Crystal record: CoBiS (Pmn21)

This crystal was modelled from NiBiTe (Pmn21) by replacing Ni by Co, then replacing Te by S.

Our DFT code relaxed the cell in r2SCAN, with our DFT code's soft PAW datasets, plane waves to 500 eV, Gaussian smearing of 0.1 eV. That geometry also served for RPA@r2SCAN (VASP). A copy was also relaxed with PBEsol (our DFT code).

Computing times, on virtual CPUs of a shared AMD EPYC server
Method | k-points | One run
r2SCAN (our DFT code) | 9×7×6 | 72 s on 1 CPU
PBEsol (our DFT code) | 9×7×6 | 35 s on 1 CPU
r2SCAN+rVV10 (our DFT code) | 9×7×6 | 39 s on 1 CPU
mBEEF (VASP) | 9×7×6 | not given
HSE06 (our DFT code) | 7×6×5 | 1.6 min on 2 CPUs
HSEsol (our DFT code) | 7×6×5 | 1.7 min on 2 CPUs
RPA@r2SCAN (VASP) | n/a | not given
PBEsol+DMFT (w2dynamics) | 10×8×6 | not given
One run is the wall time to compute the 6-atom cell from scratch, at fixed geometry with those k-points, plus any analysis of its bands, orbitals and charges, which differs between methods. The RPA's time for a cell covers about twenty starts of its program, on the primitive cell and several k-meshes, which count as one run. DMFT's k-points and times are for primitive cells, which can have fewer atoms, and one run covers its bands and all the iterations of its loop.

The properties listed below are for a state with no moment on Co. The formation energy's elemental references include the S8 molecule. The RPA's numerical error is about 5 meV per atom in a crystal with a clear gap and 15 in one without, or at times three times that, so it doesn't resolve smaller differences. Its formation energies count from magnetic elements whose own energies can be 0.1 to 0.2 eV per atom off. The density of states is a broadened average over interpolated bands, and can be 20% or more from the value at the Fermi level itself.

The crystal is orthorhombic (Pmn21). Its primitive cell in POSCAR format:
CoBiS
1.0
3.6887 0 0
0 4.9785 0
0 0 5.9547
Co S Bi
2 2 2
Direct
0 0.2984 0.3629
0.5 0.7016 0.8629
0 0.4588 0.7211
0.5 0.5412 0.2211
0 0.0289 0.9949
0.5 0.9711 0.4949

Property | Method and value
Formation energy (eV/atom) | r2SCAN gives −0.197, PBEsol gives −0.286, RPA@r2SCAN gives −0.278
Volume per atom (Å³) | r2SCAN gives 18.23, PBEsol gives 17.62
Bulk modulus (GPa) | PBEsol gives 118
Density of states at E_F (states/eV per atom) | r2SCAN gives 0.28, PBEsol gives 0.45

It has no band gap in r2SCAN, and the states at the Fermi level are mainly Co d. Dynamical mean-field theory (PBEsol+DMFT in w2dynamics; U = 7.3 eV and J = 0.88 eV on Co d; a static U of 3 eV on S p) describes the paramagnet at 600 K. Such results depend on U and J, and some true Mott insulators stay metals. The paramagnet is a Fermi liquid. It has a mass enhancement of 1.4 and no large unscreened d moment.

At 0 K, r2SCAN finds no imaginary vibration at the zone centre.